Ca2AlO4 (I4/mmm)

The starting structure is a calculated one from the Alexandria database (agm001074402).

Method
VASP relaxed the cell in r2SCAN, with PBE PAW potentials (O, Al, Ca_sv), a 520 eV cutoff, Gaussian smearing of 0.1 eV. That geometry also served for RPA@r2SCAN (VASP). A copy was also relaxed with the machine-learned potential SevenNet-l3i5.

Computing times, on virtual CPUs of a shared Intel Xeon server
Method | k-points | One run
r2SCAN (VASP) | 11×11×11 | not given
r2SCAN (GPAW) | 11×11×11 | 12 min on 8 CPUs
r2SCAN-L (VASP) | 11×11×11 | not given
r2SCAN+D4 (VASP) | 11×11×11 | not given
RPA@r2SCAN (VASP) | n/a | not given
SevenNet-l3i5 | n/a | under 1 s on 1 CPU
One run is the wall time to compute the 7-atom cell from scratch, at fixed geometry with those k-points, plus any analysis of its bands, orbitals and charges, which differs between methods. The RPA's time for a cell covers about twenty starts of its program, on the primitive cell and several k-meshes, which count as one run.

The RPA's numerical error is about 5 meV per atom in a crystal with a clear gap and 15 in one without, or at times three times that, so it doesn't resolve smaller differences. The density of states is a broadened average over interpolated bands, and can be 20% or more from the value at the Fermi level itself.

Structure
data_Ca2AlO4
_symmetry_space_group_name_H-M 'I4/mmm'
_symmetry_Int_Tables_number 139
_cell_length_a 3.679
_cell_length_b 3.679
_cell_length_c 11.863
_cell_angle_alpha 90
_cell_angle_beta 90
_cell_angle_gamma 90
loop_
_atom_site_label
_atom_site_fract_x
_atom_site_fract_y
_atom_site_fract_z
O1 0 0.5 0
O2 0 0 0.1627
Al1 0 0 0
Ca1 0 0 0.3558

Properties
Property | r2SCAN | RPA@r2SCAN | SevenNet-l3i5
Formation energy (eV/atom) | −3.002 | −2.964 | −2.722
Volume per atom (Å³) | 11.47 | n/a | 11.80
Bulk modulus (GPa) | n/a | n/a | 134
Density of states at E_F (states/eV per atom) | 0.90 | n/a | n/a

It has no band gap in r2SCAN, and the states at the Fermi level are mainly O p.

Stability
At 0 K, SevenNet-l3i5 finds no imaginary vibration in a supercell of 56 atoms.